Crystal record: MnVO4 (Pmc21)

This crystal was built from VO2 (Pnma) by replacing 50% of the V by Nb in an ordered pattern, then replacing Nb by Ti, then replacing Ti by Mn.

Our DFT code relaxed the cell in r2SCAN, with our DFT code's soft PAW datasets, plane waves to 500 eV, Gaussian smearing of 0.1 eV. That geometry also served for r2SCAN-L (VASP). A copy was also relaxed with PBEsol (our DFT code) and the machine-learned potential CHGNet 0.3.0.

Computing times, on virtual CPUs of a shared AMD EPYC server
Method | k-points | One run
r2SCAN (our DFT code) | 3×10×6 | 2.4 min on 1 CPU
r2SCAN (VASP) | 3×10×6 | not given
PBEsol (our DFT code) | 3×10×6 | 77 s on 1 CPU
r2SCAN-L (VASP) | 3×10×6 | not given
r2SCAN+rVV10 (our DFT code) | 3×10×6 | 95 s on 1 CPU
HSE06 (our DFT code) | 3×10×6 | 2.2 min on 6 CPUs
CHGNet 0.3.0 | n/a | under 1 s on 1 CPU
PBEsol+DMFT (w2dynamics) | 12×8×4 | not given
One run is the wall time to compute the 12-atom cell from scratch, at fixed geometry with those k-points, plus any analysis of its bands, orbitals and charges, which differs between methods. DMFT's k-points and times are for primitive cells, which can have fewer atoms, and one run covers its bands and all the iterations of its loop.

r2SCAN often misses the gap of magnetic compounds like this one. The formation energy's elemental references include antiferromagnetic fcc Mn. r2SCAN-L is an orbital-free form of r2SCAN, which takes the density's Laplacian in place of the kinetic energy density. The density of states is a broadened average over interpolated bands, and can be 20% or more from the value at the Fermi level itself. Bulk MnVO4 was computed with parallel spins. At its relaxed geometry under PBEsol, the lower of two antiparallel starts ends within 15 meV per magnetic atom, so the true order is left open.

Orthorhombic, Pmc21 (No. 26), with a = 2.848 Å, b = 4.755 Å, c = 9.210 Å
O 2a (0, 0.091, 0.274), 2b (1/2, 0.602, 0.231), 2a (0, 0.453, 0.474), 2b (1/2, 0.041, 0.532)
Mn 2a (0, 0.202, 0.633)
V 2b (1/2, 0.305, 0.356)

At 0 K, CHGNet 0.3.0 finds it unstable, with imaginary vibration at the zone centre (down to 110i cm⁻¹).

Property | Method and value
Formation energy (eV/atom) | r2SCAN gives −2.291, PBEsol gives −2.063
Spin moment per atom (μB) | r2SCAN gives 0.67, PBEsol gives 0.64, r2SCAN-L gives 0.67
Volume per atom (Å³) | r2SCAN gives 10.39, PBEsol gives 10.29, CHGNet 0.3.0 gives 11.18
Density of states within 0.4 eV of E_F (states/eV per atom) | r2SCAN gives 0.24, PBEsol gives 0.57, r2SCAN-L gives 0.34

It has no band gap in r2SCAN, and the states at the Fermi level are mainly V d. Dynamical mean-field theory (PBEsol+DMFT in w2dynamics; U = 6.8 eV and J = 0.76 eV on Mn d; U = 5.8 eV and J = 0.64 eV on V d; a static U of 8 eV on O p) describes the paramagnet at 600 K. Such results depend on U and J, and some true Mott insulators stay metals. The paramagnet is a metal whose carriers scatter off the localised d electrons of Mn, so no mass enhancement is given. It has unscreened d moments of up to 2.9 μB.